Relaxed structures: BaCuBiSe3

Films of BaCuBiSe3 with (010) faces were cut to different thicknesses. Each has the bulk's composition, and bare surfaces. Indices refer to the conventional cell of the ordered crystal (P21/m). The in-plane lattice was held at the bulk's, and all atoms relaxed.

BaCuBiSe3 (P21/m), relaxed in HSE06:
{"group": "P2_1/m", "cell": {"a": 8.97, "b": 4.218, "c": 9.235, "beta": 104.13}, "sites": [["Ba", "2e", 0.1834, 0.75, 0.2448], ["Bi", "2e", 0.3315, 0.25, 0.8414], ["Cu", "2e", 0.076, 0.75, 0.582], ["Se", "2e", 0.1112, 0.75, 0.8659], ["Se", "2e", 0.2086, 0.25, 0.5198], ["Se", "2e", 0.4412, 0.25, 0.1687]]}

The (010) surface of BaCuBiSe3 (P21/m), 4.2 Å film, relaxed in HSE06:
12
Lattice="9.234 -0.0262 0 -2.161 8.707 0 0 0 15.0779" pbc="T T F"
Se 7.859 0.919 6.33
Se 6.498 4.619 6.36
Se 2.673 6.97 6.394
Cu 5.546 0.566 6.924
Bi 0.02 5.916 6.938
Ba 1.72 1.754 6.98
Bi 7.053 2.765 8.14
Ba 5.353 6.927 8.098
Cu 1.527 8.115 8.154
Se 4.4 1.71 8.684
Se 0.575 4.061 8.718
Se -0.786 7.762 8.748

The (010) surface of BaCuBiSe3 (P21/m), 4.2 Å film, relaxed in PBEsol:
12
Lattice="9.0731 -0.0001 0 -2.0986 8.6588 0 0 0 15.0779" pbc="T T F"
Se 7.727 0.887 6.291
Se 6.369 4.642 6.346
Se 2.671 7.012 6.329
Cu 5.489 0.593 7.019
Ba 1.687 1.734 6.957
Bi 0.036 5.894 6.959
Bi 6.939 2.765 8.119
Ba 5.287 6.924 8.121
Cu 1.486 8.065 8.058
Se 4.304 1.647 8.749
Se 0.606 4.017 8.732
Se -0.753 7.772 8.787

The (010) surface of BaCuBiSe3 (P21/m), 4.2 Å film, relaxed in r2SCAN:
12
Lattice="9.2219 -0.0377 0 -2.1689 8.7515 0 0 0 15.0779" pbc="T T F"
Se 7.838 0.872 6.311
Se 2.676 7.068 6.336
Se 6.44 4.614 6.377
Ba 1.713 1.773 6.947
Bi 0.025 5.97 6.939
Cu 5.577 0.574 7.021
Bi 7.028 2.744 8.139
Ba 5.34 6.941 8.131
Cu 1.476 8.14 8.057
Se 4.377 1.645 8.742
Se 0.613 4.1 8.701
Se -0.785 7.842 8.767

The (010) surface of BaCuBiSe3 (P21/m), 6.2 Å film, relaxed in HSE06:
18
Lattice="9.234 -0.0262 0 -2.161 8.707 0 0 0 17.1558" pbc="T T F"
Se 2.124 7.712 6.227
Se 6.597 4.819 6.346
Ba 2.011 1.212 6.487
Se 7.908 0.778 6.581
Bi -0.216 5.625 6.661
Cu 5.551 0.835 7.147
Se 4.207 2.307 8.578
Bi 7.382 2.566 8.578
Se 0.929 3.796 8.578
Ba 5.069 6.782 8.578
Se -0.947 7.482 8.578
Cu 1.818 7.842 8.578
Cu 5.551 0.835 10.009
Bi -0.216 5.625 10.494
Se 7.908 0.778 10.575
Ba 2.011 1.212 10.669
Se 6.597 4.819 10.81
Se 2.124 7.712 10.929

The (010) surface of BaCuBiSe3 (P21/m), 6.2 Å film, relaxed in PBEsol:
18
Lattice="9.0731 -0.0001 0 -2.0986 8.6588 0 0 0 17.1558" pbc="T T F"
Se 2.138 7.705 6.27
Ba 1.934 1.219 6.482
Se 6.51 4.737 6.452
Se 7.756 0.708 6.584
Bi -0.148 5.651 6.742
Cu 5.475 0.845 7.257
Se 4.086 2.314 8.578
Bi 7.3 2.594 8.578
Se 1.1 3.762 8.578
Ba 4.91 6.714 8.578
Se -0.998 7.56 8.578
Cu 1.733 7.896 8.578
Cu 5.475 0.845 9.899
Bi -0.148 5.651 10.414
Se 7.756 0.708 10.571
Ba 1.934 1.219 10.674
Se 6.51 4.737 10.703
Se 2.138 7.705 10.886

The (010) surface of BaCuBiSe3 (P21/m), 6.2 Å film, relaxed in r2SCAN:
18
Lattice="9.2219 -0.0377 0 -2.1689 8.7515 0 0 0 17.1558" pbc="T T F"
Se 2.141 7.781 6.248
Se 6.586 4.807 6.348
Ba 1.976 1.219 6.477
Se 7.86 0.735 6.567
Bi -0.211 5.659 6.656
Cu 5.55 0.834 7.248
Se 4.161 2.328 8.578
Bi 7.372 2.548 8.578
Se 1.001 3.846 8.578
Ba 5.024 6.768 8.578
Se -0.94 7.535 8.578
Cu 1.811 7.908 8.578
Cu 5.55 0.834 9.907
Bi -0.211 5.659 10.5
Se 7.86 0.735 10.589
Ba 1.976 1.219 10.679
Se 6.586 4.807 10.808
Se 2.141 7.781 10.908

The (010) surface of BaCuBiSe3 (P21/m), 8.3 Å film, relaxed in HSE06:
24
Lattice="9.234 -0.0262 0 -2.161 8.707 0 0 0 19.2337" pbc="T T F"
Se 6.644 4.809 6.236
Se 2.136 7.702 6.181
Se 7.778 0.969 6.347
Ba 1.89 1.3 6.673
Bi -0.027 5.885 6.895
Cu 5.485 0.88 7.047
Ba 5.048 6.913 8.039
Bi 7.222 2.914 8.139
Se 0.759 3.798 8.497
Se -0.903 7.677 8.714
Cu 1.756 8.077 8.657
Se 4.263 1.969 8.804
Se 2.81 6.712 10.43
Se 7.976 1.004 10.52
Cu 5.317 0.604 10.577
Se 6.314 4.882 10.736
Bi -0.149 5.767 11.095
Ba 2.025 1.768 11.194
Cu 1.588 7.801 12.187
Bi 7.1 2.796 12.339
Ba 5.183 7.381 12.56
Se -0.705 7.712 12.887
Se 0.429 3.871 12.998
Se 4.937 0.979 13.053

The (010) surface of BaCuBiSe3 (P21/m), 8.3 Å film, relaxed in PBEsol:
24
Lattice="9.0731 -0.0001 0 -2.0986 8.6588 0 0 0 19.2337" pbc="T T F"
Se 6.847 5.003 6.23
Se 2.132 7.844 6.188
Se 7.615 1.041 6.288
Ba 1.816 1.33 6.743
Cu 5.423 0.987 7.179
Bi 0.238 5.949 7.183
Ba 5.071 7.001 8.033
Bi 7.175 3.002 8.133
Se 0.853 3.644 8.732
Cu 1.751 8.146 8.666
Se 4.201 2.005 8.911
Se -0.815 7.798 8.901
Se 7.79 0.861 10.332
Se 2.773 6.653 10.323
Se 6.121 5.015 10.502
Cu 5.223 0.513 10.568
Bi -0.201 5.657 11.1
Ba 1.903 1.657 11.201
Bi 6.736 2.709 12.051
Cu 1.552 7.672 12.055
Ba 5.159 7.328 12.491
Se -0.64 7.617 12.946
Se 4.843 0.815 13.046
Se 0.127 3.655 13.003

The (010) surface of BaCuBiSe3 (P21/m), 8.3 Å film, relaxed in r2SCAN:
24
Lattice="9.2219 -0.0377 0 -2.1689 8.7515 0 0 0 19.2337" pbc="T T F"
Se 6.732 4.888 6.216
Se 2.18 7.797 6.2
Se 7.762 0.962 6.312
Ba 1.898 1.322 6.66
Bi 0.069 5.949 6.975
Cu 5.528 0.903 7.14
Bi 7.237 2.938 8.103
Ba 5.094 6.96 8.068
Se 0.818 3.782 8.548
Cu 1.784 8.152 8.658
Se 4.267 1.977 8.831
Se -0.851 7.778 8.767
Se 2.786 6.737 10.403
Se 7.904 0.936 10.467
Cu 5.269 0.562 10.576
Se 6.235 4.932 10.686
Bi -0.184 5.776 11.13
Ba 1.959 1.754 11.166
Cu 1.525 7.811 12.094
Bi 6.984 2.764 12.259
Ba 5.155 7.392 12.573
Se -0.709 7.752 12.922
Se 4.873 0.916 13.033
Se 0.321 3.826 13.018

The (010) surface of BaCuBiSe3 (P21/m), 10.4 Å film, relaxed in HSE06:
30
Lattice="9.234 -0.0262 0 -2.161 8.707 0 0 0 21.3116" pbc="T T F"
Se 2.123 7.647 6.141
Se 6.587 4.765 6.413
Se 7.917 0.878 6.489
Ba 2.014 1.198 6.461
Bi -0.15 5.721 6.749
Cu 5.574 0.788 6.914
Bi 7.171 2.72 8.401
Ba 5.116 6.927 8.381
Se 0.773 3.787 8.511
Se 4.274 1.999 8.601
Se -0.822 7.595 8.617
Cu 1.859 8.098 8.591
Cu 5.286 0.736 10.656
Se 7.794 0.849 10.656
Ba 1.855 1.495 10.656
Se 6.5 4.852 10.656
Bi -0.104 5.64 10.656
Se 2.644 6.999 10.656
Se 4.274 1.999 12.71
Se -0.822 7.595 12.695
Cu 1.859 8.098 12.72
Se 0.773 3.787 12.801
Bi 7.171 2.72 12.911
Ba 5.116 6.927 12.93
Cu 5.574 0.788 14.398
Bi -0.15 5.721 14.562
Se 7.917 0.878 14.823
Ba 2.014 1.198 14.851
Se 6.587 4.765 14.899
Se 2.123 7.647 15.171

The (010) surface of BaCuBiSe3 (P21/m), 10.4 Å film, relaxed in PBEsol:
30
Lattice="9.0731 -0.0001 0 -2.0986 8.6588 0 0 0 21.3116" pbc="T T F"
Se 2.171 7.631 6.263
Se 6.485 4.765 6.438
Se 7.766 0.851 6.523
Ba 1.958 1.18 6.53
Bi -0.091 5.72 6.79
Cu 5.487 0.828 7.102
Bi 7.069 2.751 8.438
Ba 5.028 6.9 8.402
Se 0.874 3.753 8.528
Se 4.16 2.02 8.679
Se -0.78 7.578 8.679
Cu 1.816 8.107 8.661
Cu 5.126 0.726 10.656
Se 7.592 0.823 10.656
Ba 1.754 1.447 10.656
Se 6.364 4.824 10.656
Bi -0.03 5.572 10.656
Se 2.614 6.959 10.656
Se 4.16 2.02 12.633
Se -0.78 7.578 12.632
Cu 1.816 8.107 12.65
Se 0.874 3.753 12.783
Bi 7.069 2.751 12.873
Ba 5.028 6.9 12.91
Cu 5.487 0.828 14.21
Bi -0.091 5.72 14.521
Se 7.766 0.851 14.788
Ba 1.958 1.18 14.782
Se 6.485 4.765 14.874
Se 2.171 7.631 15.049

The (010) surface of BaCuBiSe3 (P21/m), 10.4 Å film, relaxed in r2SCAN:
30
Lattice="9.2219 -0.0377 0 -2.1689 8.7515 0 0 0 21.3116" pbc="T T F"
Se 2.176 7.702 6.223
Se 6.58 4.767 6.39
Se 7.884 0.838 6.48
Ba 2.004 1.197 6.466
Bi -0.145 5.761 6.736
Cu 5.586 0.813 7.052
Bi 7.16 2.72 8.392
Ba 5.075 6.915 8.368
Se 0.832 3.83 8.487
Se 4.238 2.015 8.64
Se -0.821 7.635 8.629
Cu 1.867 8.178 8.636
Cu 5.217 0.702 10.656
Se 7.714 0.824 10.656
Ba 1.778 1.491 10.656
Se 6.461 4.849 10.656
Bi -0.106 5.655 10.656
Se 2.611 7.023 10.656
Se 4.238 2.015 12.672
Se -0.821 7.635 12.682
Cu 1.867 8.178 12.676
Se 0.832 3.83 12.824
Bi 7.16 2.72 12.919
Ba 5.075 6.915 12.944
Cu 5.586 0.813 14.259
Bi -0.145 5.761 14.575
Se 7.884 0.838 14.832
Ba 2.004 1.197 14.845
Se 6.58 4.767 14.922
Se 2.176 7.702 15.088
